Relaxed structures: LaCoInGaBi

The In and La atoms of LaCoInGaBi were arranged in different patterns on the sites that they share. All patterns used one cell of 15 atoms with 6 of these sites, and the atoms and the lattice relaxed.

LaCoInGaBi (P-1), Pmmm order, relaxed in r2SCAN:
{"group": "P-1", "cell": {"a": 4.639, "b": 5.09, "c": 5.094, "alpha": 90.03, "beta": 90.05, "gamma": 90.07}, "sites": [["Bi", "1e", 0.5, 0.5, 0], ["Co", "1b", 0, 0, 0.5], ["Ga", "1f", 0.5, 0, 0.5], ["In", "1g", 0, 0.5, 0.5], ["La", "1a", 0, 0, 0]]}

LaCoInGaBi (P-1), Pmmm order, relaxed in PBEsol:
{"group": "P-1", "cell": {"a": 4.607, "b": 5.025, "c": 5.033, "alpha": 89.99, "beta": 89.95, "gamma": 89.97}, "sites": [["Bi", "1f", 0.5, 0, 0.5], ["Co", "1c", 0, 0.5, 0], ["Ga", "1e", 0.5, 0.5, 0], ["In", "1g", 0, 0.5, 0.5], ["La", "1a", 0, 0, 0]]}

LaCoInGaBi (P-1), P-1 order, unstable to distortion according to a learned potential, relaxed in PBEsol:
{"group": "P-1", "cell": {"a": 6.783, "b": 6.789, "c": 8.664, "alpha": 85.73, "beta": 85.12, "gamma": 62.38}, "sites": [["Bi", "1g", 0, 0.5, 0.5], ["Bi", "2i", 0.3226, 0.8243, 0.1651], ["Co", "1c", 0, 0.5, 0], ["Co", "2i", 0.3394, 0.8283, 0.6655], ["Ga", "1f", 0.5, 0, 0.5], ["Ga", "2i", 0.1651, 0.6939, 0.8544], ["In", "1b", 0, 0, 0.5], ["In", "2i", 0.1828, 0.1816, 0.8178], ["La", "1h", 0.5, 0.5, 0.5], ["La", "2i", 0.3232, 0.3239, 0.1615]]}

LaCoInGaBi (P1), relaxed in PBEsol:
15
Lattice="-4.2482 -4.9877 -0.519 4.2485 -0.5326 -4.8854 4.982 -5.1148 5.0025" pbc="T T T"
Ga 2.18 -3.149 -4.989
La 4.708 -2.759 -2.888
In -0.205 -3.084 -2.67
Bi 2.457 -5.274 -2.497
Bi 1.893 -0.553 -2.036
Ga 2.371 -3.149 -0.581
Ga 2.566 -7.735 -0.432
Co 0.232 -2.143 -0.31
La 0.048 -5.569 -0.174
Co 4.877 -7.924 -0.149
La 5.017 -5.569 -0.11
In 8.609 -5.4 0.006
Co 4.514 -3.03 0.42
Bi 2.727 -4.676 1.999
In 1.012 -7.683 2.288
